Relaxed structures: Pb5CdS5Se

A uniaxial stress strained Pb5CdS5Se along [0001]. Positive strain is tensile. The atoms and the rest of the lattice relaxed, so that the only stress is the imposed one.

Pb5CdS5Se (P3m1), relaxed in HSE06 (our DFT code):
{"group": "P3m1", "cell": {"a": 4.185, "c": 20.492}, "sites": [["Cd", "1b", "1/3", "2/3", 0.9947], ["Pb", "1a", 0, 0, 0.331], ["Pb", "1a", 0, 0, 0.8393], ["Pb", "1b", "1/3", "2/3", 0.5005], ["Pb", "1c", "2/3", "1/3", 0.1621], ["Pb", "1c", "2/3", "1/3", 0.67], ["S", "1a", 0, 0, 0.5861], ["S", "1b", "1/3", "2/3", 0.2473], ["S", "1b", "1/3", "2/3", 0.7556], ["S", "1c", "2/3", "1/3", 0.4167], ["S", "1c", "2/3", "1/3", 0.926], ["Se", "1a", 0, 0, 0.0708]]}

Pb5CdS5Se (P3m1), relaxed in PBEsol (our DFT code):
{"group": "P3m1", "cell": {"a": 4.142, "c": 20.241}, "sites": [["Cd", "1b", "1/3", "2/3", 0.9946], ["Pb", "1a", 0, 0, 0.3311], ["Pb", "1a", 0, 0, 0.8397], ["Pb", "1b", "1/3", "2/3", 0.5007], ["Pb", "1c", "2/3", "1/3", 0.1621], ["Pb", "1c", "2/3", "1/3", 0.6704], ["S", "1a", 0, 0, 0.586], ["S", "1b", "1/3", "2/3", 0.247], ["S", "1b", "1/3", "2/3", 0.7557], ["S", "1c", "2/3", "1/3", 0.4165], ["S", "1c", "2/3", "1/3", 0.9263], ["Se", "1a", 0, 0, 0.0699]]}

Pb5CdS5Se (P3m1), relaxed in r2SCAN (our DFT code):
{"group": "P3m1", "cell": {"a": 4.187, "c": 20.524}, "sites": [["Cd", "1b", "1/3", "2/3", 0.9948], ["Pb", "1a", 0, 0, 0.3311], ["Pb", "1a", 0, 0, 0.8395], ["Pb", "1b", "1/3", "2/3", 0.5006], ["Pb", "1c", "2/3", "1/3", 0.162], ["Pb", "1c", "2/3", "1/3", 0.6702], ["S", "1a", 0, 0, 0.586], ["S", "1b", "1/3", "2/3", 0.2471], ["S", "1b", "1/3", "2/3", 0.7556], ["S", "1c", "2/3", "1/3", 0.4166], ["S", "1c", "2/3", "1/3", 0.926], ["Se", "1a", 0, 0, 0.0705]]}

Pb5CdS5Se (P3m1), relaxed in LDA (CP2K):
{"group": "P3m1", "cell": {"a": 4.089, "c": 19.928}, "sites": [["Cd", "1b", "1/3", "2/3", 0.9945], ["Pb", "1a", 0, 0, 0.3314], ["Pb", "1a", 0, 0, 0.8381], ["Pb", "1b", "1/3", "2/3", 0.5004], ["Pb", "1c", "2/3", "1/3", 0.1632], ["Pb", "1c", "2/3", "1/3", 0.6694], ["S", "1a", 0, 0, 0.5858], ["S", "1b", "1/3", "2/3", 0.2482], ["S", "1b", "1/3", "2/3", 0.7549], ["S", "1c", "2/3", "1/3", 0.4171], ["S", "1c", "2/3", "1/3", 0.9253], ["Se", "1a", 0, 0, 0.0718]]}

Pb5CdS5Se (P3m1), -1% uniaxial strain along [0001], relaxed in HSE06 (our DFT code):
{"group": "P3m1", "cell": {"a": 4.199, "c": 20.289}, "sites": [["Cd", "1b", "1/3", "2/3", 0.9949], ["Pb", "1a", 0, 0, 0.3312], ["Pb", "1a", 0, 0, 0.8395], ["Pb", "1b", "1/3", "2/3", 0.5007], ["Pb", "1c", "2/3", "1/3", 0.1622], ["Pb", "1c", "2/3", "1/3", 0.6702], ["S", "1a", 0, 0, 0.5859], ["S", "1b", "1/3", "2/3", 0.247], ["S", "1b", "1/3", "2/3", 0.7555], ["S", "1c", "2/3", "1/3", 0.4165], ["S", "1c", "2/3", "1/3", 0.9258], ["Se", "1a", 0, 0, 0.0705]]}

Pb5CdS5Se (P3m1), -1% uniaxial strain along [0001], relaxed in PBEsol (our DFT code):
{"group": "P3m1", "cell": {"a": 4.157, "c": 20.039}, "sites": [["Cd", "1b", "1/3", "2/3", 0.9947], ["Pb", "1a", 0, 0, 0.3311], ["Pb", "1a", 0, 0, 0.8398], ["Pb", "1b", "1/3", "2/3", 0.5008], ["Pb", "1c", "2/3", "1/3", 0.1621], ["Pb", "1c", "2/3", "1/3", 0.6705], ["S", "1a", 0, 0, 0.586], ["S", "1b", "1/3", "2/3", 0.2468], ["S", "1b", "1/3", "2/3", 0.7557], ["S", "1c", "2/3", "1/3", 0.4164], ["S", "1c", "2/3", "1/3", 0.9263], ["Se", "1a", 0, 0, 0.0698]]}

Pb5CdS5Se (P3m1), -1% uniaxial strain along [0001], relaxed in r2SCAN (our DFT code):
{"group": "P3m1", "cell": {"a": 4.202, "c": 20.318}, "sites": [["Cd", "1b", "1/3", "2/3", 0.9949], ["Pb", "1a", 0, 0, 0.3312], ["Pb", "1a", 0, 0, 0.8396], ["Pb", "1b", "1/3", "2/3", 0.5007], ["Pb", "1c", "2/3", "1/3", 0.1621], ["Pb", "1c", "2/3", "1/3", 0.6703], ["S", "1a", 0, 0, 0.5859], ["S", "1b", "1/3", "2/3", 0.247], ["S", "1b", "1/3", "2/3", 0.7555], ["S", "1c", "2/3", "1/3", 0.4165], ["S", "1c", "2/3", "1/3", 0.9259], ["Se", "1a", 0, 0, 0.0703]]}

Pb5CdS5Se (P3m1), -1% uniaxial strain along [0001], relaxed in LDA (CP2K):
{"group": "P3m1", "cell": {"a": 4.103, "c": 19.728}, "sites": [["Cd", "1b", "1/3", "2/3", 0.9947], ["Pb", "1a", 0, 0, 0.3316], ["Pb", "1a", 0, 0, 0.8382], ["Pb", "1b", "1/3", "2/3", 0.5006], ["Pb", "1c", "2/3", "1/3", 0.1634], ["Pb", "1c", "2/3", "1/3", 0.6696], ["S", "1a", 0, 0, 0.5857], ["S", "1b", "1/3", "2/3", 0.248], ["S", "1b", "1/3", "2/3", 0.7548], ["S", "1c", "2/3", "1/3", 0.4169], ["S", "1c", "2/3", "1/3", 0.9251], ["Se", "1a", 0, 0, 0.0716]]}

Pb5CdS5Se (P3m1), +1% uniaxial strain along [0001], relaxed in HSE06 (our DFT code):
{"group": "P3m1", "cell": {"a": 4.172, "c": 20.698}, "sites": [["Cd", "1b", "1/3", "2/3", 0.9941], ["Pb", "1a", 0, 0, 0.3306], ["Pb", "1a", 0, 0, 0.8388], ["Pb", "1b", "1/3", "2/3", 0.5], ["Pb", "1c", "2/3", "1/3", 0.1617], ["Pb", "1c", "2/3", "1/3", 0.6695], ["S", "1a", 0, 0, 0.5865], ["S", "1b", "1/3", "2/3", 0.2478], ["S", "1b", "1/3", "2/3", 0.756], ["S", "1c", "2/3", "1/3", 0.4172], ["S", "1c", "2/3", "1/3", 0.9264], ["Se", "1a", 0, 0, 0.0713]]}

Pb5CdS5Se (P3m1), +1% uniaxial strain along [0001], relaxed in PBEsol (our DFT code):
{"group": "P3m1", "cell": {"a": 4.128, "c": 20.444}, "sites": [["Cd", "1b", "1/3", "2/3", 0.9945], ["Pb", "1a", 0, 0, 0.331], ["Pb", "1a", 0, 0, 0.8396], ["Pb", "1b", "1/3", "2/3", 0.5006], ["Pb", "1c", "2/3", "1/3", 0.162], ["Pb", "1c", "2/3", "1/3", 0.6702], ["S", "1a", 0, 0, 0.5861], ["S", "1b", "1/3", "2/3", 0.2471], ["S", "1b", "1/3", "2/3", 0.7557], ["S", "1c", "2/3", "1/3", 0.4167], ["S", "1c", "2/3", "1/3", 0.9264], ["Se", "1a", 0, 0, 0.0701]]}

Pb5CdS5Se (P3m1), +1% uniaxial strain along [0001], relaxed in r2SCAN (our DFT code):
{"group": "P3m1", "cell": {"a": 4.173, "c": 20.728}, "sites": [["Cd", "1b", "1/3", "2/3", 0.9945], ["Pb", "1a", 0, 0, 0.3309], ["Pb", "1a", 0, 0, 0.8392], ["Pb", "1b", "1/3", "2/3", 0.5004], ["Pb", "1c", "2/3", "1/3", 0.1618], ["Pb", "1c", "2/3", "1/3", 0.6699], ["S", "1a", 0, 0, 0.5862], ["S", "1b", "1/3", "2/3", 0.2474], ["S", "1b", "1/3", "2/3", 0.7558], ["S", "1c", "2/3", "1/3", 0.4168], ["S", "1c", "2/3", "1/3", 0.9263], ["Se", "1a", 0, 0, 0.0707]]}

Pb5CdS5Se (P3m1), +1% uniaxial strain along [0001], relaxed in LDA (CP2K):
{"group": "P3m1", "cell": {"a": 4.076, "c": 20.127}, "sites": [["Cd", "1b", "1/3", "2/3", 0.9943], ["Pb", "1a", 0, 0, 0.3313], ["Pb", "1a", 0, 0, 0.8379], ["Pb", "1b", "1/3", "2/3", 0.5002], ["Pb", "1c", "2/3", "1/3", 0.163], ["Pb", "1c", "2/3", "1/3", 0.6692], ["S", "1a", 0, 0, 0.5859], ["S", "1b", "1/3", "2/3", 0.2484], ["S", "1b", "1/3", "2/3", 0.755], ["S", "1c", "2/3", "1/3", 0.4172], ["S", "1c", "2/3", "1/3", 0.9254], ["Se", "1a", 0, 0, 0.072]]}

Pb5CdS5Se (P3m1), +2% uniaxial strain along [0001], relaxed in HSE06 (our DFT code):
{"group": "P3m1", "cell": {"a": 4.161, "c": 20.903}, "sites": [["Cd", "1b", "1/3", "2/3", 0.9917], ["Pb", "1a", 0, 0, 0.3289], ["Pb", "1a", 0, 0, 0.8372], ["Pb", "1b", "1/3", "2/3", 0.4983], ["Pb", "1c", "2/3", "1/3", 0.16], ["Pb", "1c", "2/3", "1/3", 0.6678], ["S", "1a", 0, 0, 0.5883], ["S", "1b", "1/3", "2/3", 0.2495], ["S", "1b", "1/3", "2/3", 0.7577], ["S", "1c", "2/3", "1/3", 0.4189], ["S", "1c", "2/3", "1/3", 0.9286], ["Se", "1a", 0, 0, 0.073]]}

Pb5CdS5Se (P3m1), +2% uniaxial strain along [0001], relaxed in PBEsol (our DFT code):
{"group": "P3m1", "cell": {"a": 4.114, "c": 20.647}, "sites": [["Cd", "1b", "1/3", "2/3", 0.9943], ["Pb", "1a", 0, 0, 0.3309], ["Pb", "1a", 0, 0, 0.8394], ["Pb", "1b", "1/3", "2/3", 0.5005], ["Pb", "1c", "2/3", "1/3", 0.1619], ["Pb", "1c", "2/3", "1/3", 0.6701], ["S", "1a", 0, 0, 0.5862], ["S", "1b", "1/3", "2/3", 0.2473], ["S", "1b", "1/3", "2/3", 0.7558], ["S", "1c", "2/3", "1/3", 0.4168], ["S", "1c", "2/3", "1/3", 0.9266], ["Se", "1a", 0, 0, 0.0702]]}

Pb5CdS5Se (P3m1), +2% uniaxial strain along [0001], relaxed in r2SCAN (our DFT code):
{"group": "P3m1", "cell": {"a": 4.161, "c": 20.933}, "sites": [["Cd", "1b", "1/3", "2/3", 0.9931], ["Pb", "1a", 0, 0, 0.3298], ["Pb", "1a", 0, 0, 0.8382], ["Pb", "1b", "1/3", "2/3", 0.4993], ["Pb", "1c", "2/3", "1/3", 0.1608], ["Pb", "1c", "2/3", "1/3", 0.6688], ["S", "1a", 0, 0, 0.5873], ["S", "1b", "1/3", "2/3", 0.2485], ["S", "1b", "1/3", "2/3", 0.7568], ["S", "1c", "2/3", "1/3", 0.418], ["S", "1c", "2/3", "1/3", 0.9276], ["Se", "1a", 0, 0, 0.0718]]}

Pb5CdS5Se (P3m1), +2% uniaxial strain along [0001], relaxed in LDA (CP2K):
{"group": "P3m1", "cell": {"a": 4.062, "c": 20.326}, "sites": [["Cd", "1b", "1/3", "2/3", 0.9939], ["Pb", "1a", 0, 0, 0.331], ["Pb", "1a", 0, 0, 0.8376], ["Pb", "1b", "1/3", "2/3", 0.4999], ["Pb", "1c", "2/3", "1/3", 0.1627], ["Pb", "1c", "2/3", "1/3", 0.6689], ["S", "1a", 0, 0, 0.5863], ["S", "1b", "1/3", "2/3", 0.2488], ["S", "1b", "1/3", "2/3", 0.7553], ["S", "1c", "2/3", "1/3", 0.4176], ["S", "1c", "2/3", "1/3", 0.9259], ["Se", "1a", 0, 0, 0.0724]]}

Pb5CdS5Se (P3m1), +2% uniaxial strain along [0001], other dimensions held, relaxed in HSE06 (our DFT code):
{"group": "P3m1", "cell": {"a": 4.185, "c": 20.903}, "sites": [["Cd", "1b", "1/3", "2/3", 0.9906], ["Pb", "1a", 0, 0, 0.3282], ["Pb", "1a", 0, 0, 0.8365], ["Pb", "1b", "1/3", "2/3", 0.4976], ["Pb", "1c", "2/3", "1/3", 0.1593], ["Pb", "1c", "2/3", "1/3", 0.6671], ["S", "1a", 0, 0, 0.589], ["S", "1b", "1/3", "2/3", 0.2503], ["S", "1b", "1/3", "2/3", 0.7585], ["S", "1c", "2/3", "1/3", 0.4197], ["S", "1c", "2/3", "1/3", 0.9295], ["Se", "1a", 0, 0, 0.0737]]}

Pb5CdS5Se (P3m1), +2% uniaxial strain along [0001], other dimensions held, relaxed in PBEsol (our DFT code):
{"group": "P3m1", "cell": {"a": 4.142, "c": 20.647}, "sites": [["Cd", "1b", "1/3", "2/3", 0.9943], ["Pb", "1a", 0, 0, 0.3309], ["Pb", "1a", 0, 0, 0.8394], ["Pb", "1b", "1/3", "2/3", 0.5004], ["Pb", "1c", "2/3", "1/3", 0.1619], ["Pb", "1c", "2/3", "1/3", 0.67], ["S", "1a", 0, 0, 0.5862], ["S", "1b", "1/3", "2/3", 0.2473], ["S", "1b", "1/3", "2/3", 0.7558], ["S", "1c", "2/3", "1/3", 0.4168], ["S", "1c", "2/3", "1/3", 0.9266], ["Se", "1a", 0, 0, 0.0703]]}

Pb5CdS5Se (P3m1), +2% uniaxial strain along [0001], other dimensions held, relaxed in r2SCAN (our DFT code):
{"group": "P3m1", "cell": {"a": 4.187, "c": 20.933}, "sites": [["Cd", "1b", "1/3", "2/3", 0.9919], ["Pb", "1a", 0, 0, 0.329], ["Pb", "1a", 0, 0, 0.8374], ["Pb", "1b", "1/3", "2/3", 0.4985], ["Pb", "1c", "2/3", "1/3", 0.16], ["Pb", "1c", "2/3", "1/3", 0.668], ["S", "1a", 0, 0, 0.5882], ["S", "1b", "1/3", "2/3", 0.2494], ["S", "1b", "1/3", "2/3", 0.7577], ["S", "1c", "2/3", "1/3", 0.4188], ["S", "1c", "2/3", "1/3", 0.9286], ["Se", "1a", 0, 0, 0.0726]]}

Pb5CdS5Se (P3m1), +2% uniaxial strain along [0001], other dimensions held, relaxed in LDA (CP2K):
{"group": "P3m1", "cell": {"a": 4.09, "c": 20.326}, "sites": [["Cd", "1b", "1/3", "2/3", 0.9937], ["Pb", "1a", 0, 0, 0.3308], ["Pb", "1a", 0, 0, 0.8374], ["Pb", "1b", "1/3", "2/3", 0.4997], ["Pb", "1c", "2/3", "1/3", 0.1625], ["Pb", "1c", "2/3", "1/3", 0.6687], ["S", "1a", 0, 0, 0.5865], ["S", "1b", "1/3", "2/3", 0.2489], ["S", "1b", "1/3", "2/3", 0.7555], ["S", "1c", "2/3", "1/3", 0.4178], ["S", "1c", "2/3", "1/3", 0.9261], ["Se", "1a", 0, 0, 0.0725]]}
